Relaxed structures: In2Al3P5

One point defect at a time was put into In2Al3P5: Al vacancy (site 1 of 3); Al vacancy (site 2 of 3). The perfect cell has 30 atoms. Its lattice was held, and the atoms relaxed.

In2Al3P5 (Cm), relaxed in r2SCAN (VASP):
{"group": "Cm", "cell": {"a": 6.906, "b": 3.987, "c": 16.492, "beta": 98.02}, "sites": [["Al", "2a", 0.1969, 0, 0.5905], ["Al", "2a", 0.3, 0.5, 0.4002], ["Al", "2a", 0.4032, 0, 0.2094], ["In", "2a", 0.0025, 0, 0.008], ["In", "2a", 0.098, 0.5, 0.7937], ["P", "2a", 0.0549, 0, 0.1646], ["P", "2a", 0.1494, 0.5, 0.9489], ["P", "2a", 0.245, 0, 0.7346], ["P", "2a", 0.3485, 0.5, 0.5454], ["P", "2a", 0.4515, 0, 0.3547]]}

In2Al3P5 (Cm), relaxed in PBEsol (VASP):
{"group": "Cm", "cell": {"a": 6.896, "b": 3.981, "c": 16.446, "beta": 98.03}, "sites": [["Al", "2a", 0.197, 0, 0.5906], ["Al", "2a", 0.3, 0.5, 0.4], ["Al", "2a", 0.4031, 0, 0.209], ["In", "2a", 0.0024, 0, 0.0079], ["In", "2a", 0.0981, 0.5, 0.7939], ["P", "2a", 0.0548, 0, 0.1642], ["P", "2a", 0.1494, 0.5, 0.9489], ["P", "2a", 0.2452, 0, 0.7351], ["P", "2a", 0.3486, 0.5, 0.5457], ["P", "2a", 0.4515, 0, 0.3547]]}

A neutral Al vacancy (site 1 of 3) in In2Al3P5 (Cm), 30-atom cell, relaxed in r2SCAN (VASP):
29
Lattice="0 0 -6.9064 -5.9811 0 -3.4532 1.9937 16.331 -1.1511" pbc="T T T"
In -4.108 3.33 -9.62
P -3.986 0.775 -9.215
P -3.986 10.453 -9.202
Al -3.984 12.846 -9.205
P -2.069 4.16 -8.116
Al -1.996 6.493 -8.076
P -1.99 13.576 -8.063
In -1.979 16.162 -8.047
P 0.085 7.328 -6.956
Al -3.982 9.742 -6.89
Al 0.018 9.721 -6.917
P -3.977 7.358 -6.817
P -1.972 0.793 -5.768
P -1.979 10.459 -5.764
Al -1.982 12.854 -5.762
In -2.278 3.368 -5.591
P -3.962 6.547 -4.619
Al 0.015 6.493 -4.593
P -3.986 13.545 -4.605
P 0.007 13.576 -4.605
In -3.968 16.121 -4.616
In -0.002 16.162 -4.622
P 0.013 4.16 -4.509
P -2.066 7.358 -3.507
Al -2.006 9.742 -3.466
P 0.006 0.775 -2.3
P -0.005 10.453 -2.307
Al -0.002 12.846 -2.307
In 0.296 3.33 -1.992

A neutral Al vacancy (site 1 of 3) in In2Al3P5 (Cm), 30-atom cell, relaxed in PBEsol (VASP):
29
Lattice="0 0 -6.8956 -5.9718 0 -3.4478 1.9906 16.2847 -1.1493" pbc="T T T"
In -4.088 3.335 -9.613
P -3.98 0.788 -9.199
P -3.981 10.42 -9.184
Al -3.98 12.817 -9.188
P -2.057 4.127 -8.103
Al -1.992 6.466 -8.063
P -1.988 13.552 -8.05
In -1.975 16.128 -8.03
P 0.099 7.291 -6.953
Al -3.978 9.708 -6.874
Al 0.02 9.688 -6.907
P -3.972 7.32 -6.79
P -1.968 0.812 -5.759
P -1.974 10.426 -5.756
Al -1.98 12.825 -5.752
In -2.286 3.377 -5.576
P -3.959 6.471 -4.61
Al 0.014 6.466 -4.587
P -3.982 13.518 -4.597
P 0.005 13.552 -4.597
In -3.96 16.087 -4.609
In -0.005 16.128 -4.618
P 0.017 4.127 -4.51
P -2.077 7.32 -3.508
Al -2.007 9.708 -3.461
P 0.004 0.788 -2.297
P -0.009 10.42 -2.304
Al -0.005 12.817 -2.303
In 0.309 3.335 -1.996

A neutral Al vacancy (site 2 of 3) in In2Al3P5 (Cm), 30-atom cell, spin-polarized, relaxed in r2SCAN (VASP):
29
Lattice="0 0 -6.9064 -5.9811 0 -3.4532 1.9937 16.331 -1.1511" pbc="T T T"
P -3.993 0.846 -9.205
In -3.997 3.384 -9.203
P -4.024 10.517 -9.187
Al -3.983 12.86 -9.211
P -2.001 4.354 -8.057
Al -2.002 6.729 -8.064
P -2 13.631 -8.056
In -1.999 16.181 -8.057
P -3.994 7.406 -6.902
P -0.007 7.406 -6.903
Al -3.984 9.77 -6.941
Al 0.032 9.77 -6.892
P -1.985 10.556 -5.911
P -1.999 0.84 -5.755
In -2.002 3.376 -5.752
Al -1.995 12.896 -5.742
P -3.991 4.354 -4.598
P -0.016 4.355 -4.595
Al -3.986 6.729 -4.594
Al -0.016 6.733 -4.595
P -3.992 13.631 -4.599
P 0 13.636 -4.604
In -3.99 16.181 -4.6
In -0.005 16.185 -4.602
P -2.004 7.42 -3.447
P -0.003 0.84 -2.298
In -0.007 3.376 -2.296
Al -0.012 12.896 -2.307
P 0.139 10.556 -2.232

A neutral Al vacancy (site 2 of 3) in In2Al3P5 (Cm), 30-atom cell, spin-polarized, relaxed in PBEsol (VASP) (doubtful):
29
Lattice="0 0 -6.8956 -5.9718 0 -3.4478 1.9906 16.2847 -1.1493" pbc="T T T"
P -3.988 0.838 -9.191
In -3.985 3.377 -9.192
P -4.014 10.451 -9.175
Al -3.974 12.803 -9.198
P -1.989 4.362 -8.065
Al -1.986 6.759 -8.091
P -1.995 13.571 -8.037
In -1.991 16.116 -8.043
P -3.977 7.381 -6.898
P 0.005 7.381 -6.898
Al -3.983 9.759 -6.897
Al 0 9.759 -6.893
P -1.992 0.841 -5.752
In -1.988 3.381 -5.756
P -1.993 10.447 -5.777
Al -1.994 12.802 -5.725
P -3.963 4.362 -4.588
P -0.012 4.36 -4.59
Al -3.939 6.759 -4.578
Al -0.031 6.756 -4.579
P -3.991 13.571 -4.597
P -0.002 13.584 -4.596
In -3.984 16.116 -4.598
In 0 16.133 -4.597
P -1.983 7.569 -3.452
P 0.004 0.841 -2.294
In 0.01 3.381 -2.296
P 0.025 10.447 -2.282
Al -0.02 12.802 -2.306
